Crystal record: V3B3C (Cmcm)

The starting structure is a calculated one from the Open Quantum Materials Database.

r2SCAN: meta-GGA DFT (our DFT code), gave the structure
HSE06: hybrid DFT (our DFT code), at the r2SCAN geometry
PBEsol: plane-wave DFT (our DFT code), relaxed for itself
PET-OMat-S: machine-learned potential, relaxed for itself

Computing times, on virtual CPUs of a shared AMD EPYC server
Method | k-points | One run
r2SCAN (our DFT code) | 11×10×10 | 1.9 min on 1 CPU
r2SCAN (VASP) | 11×10×10 | not given
PBEsol (our DFT code) | 11×10×10 | 89 s on 1 CPU
r2SCAN+D3(BJ) (our DFT code) | 11×10×10 | 88 s on 1 CPU
r2SCAN-L (VASP) | 11×10×10 | not given
HSE06 (our DFT code) | 10×10×10 | 62 s on 16 CPUs
HSEsol (our DFT code) | 10×10×10 | 65 s on 16 CPUs
PET-OMat-S | n/a | under 1 s on 1 CPU
One run is the wall time to compute the 14-atom cell from scratch, at fixed geometry with those k-points, plus any analysis of its bands, orbitals and charges, which differs between methods.

The formation energy's elemental references include diamond-cubic C. HSE06 tends to make a metal's bands too wide and its moments too large, so a GGA is often nearer to measurement. The density of states is a broadened average over interpolated bands, and can be 20% or more from the value at the Fermi level itself.

{"space_group": "Cmcm (No. 63)", "abc_angstrom": [3.006, 26.729, 2.957], "angles": [90, 90, 90], "sites": [["B", "4c", 0, 0.5809, 0.25], ["B", "4c", 0, 0.5162, 0.25], ["B", "4c", 0, 0.3834, 0.25], ["C", "4c", 0, 0.2125, 0.25], ["V", "4c", 0, 0.0482, 0.75], ["V", "4c", 0, 0.2869, 0.25], ["V", "4c", 0, 0.14, 0.25]]}

Property | Method and value
Formation energy (eV/atom) | r2SCAN gives −0.788, PBEsol gives −0.780, PET-OMat-S gives −0.703
Volume per atom (Å³) | r2SCAN gives 8.49, PBEsol gives 8.36, PET-OMat-S gives 8.62
Bulk modulus (GPa) | PBEsol gives 295, PET-OMat-S gives 267
Density of states within 0.4 eV of E_F (states/eV per atom) | r2SCAN gives 0.40, HSE06 gives 0.30, PBEsol gives 0.41
Shear modulus (GPa) | PBEsol gives 229, PET-OMat-S gives 201
Debye temperature from elasticity (K) | PBEsol gives 1035, PET-OMat-S gives 975

It has no band gap in r2SCAN, and the states at the Fermi level are mainly V d. It has none in HSE06 or HSEsol either.

At 0 K, PBEsol finds no imaginary vibration at the zone centre.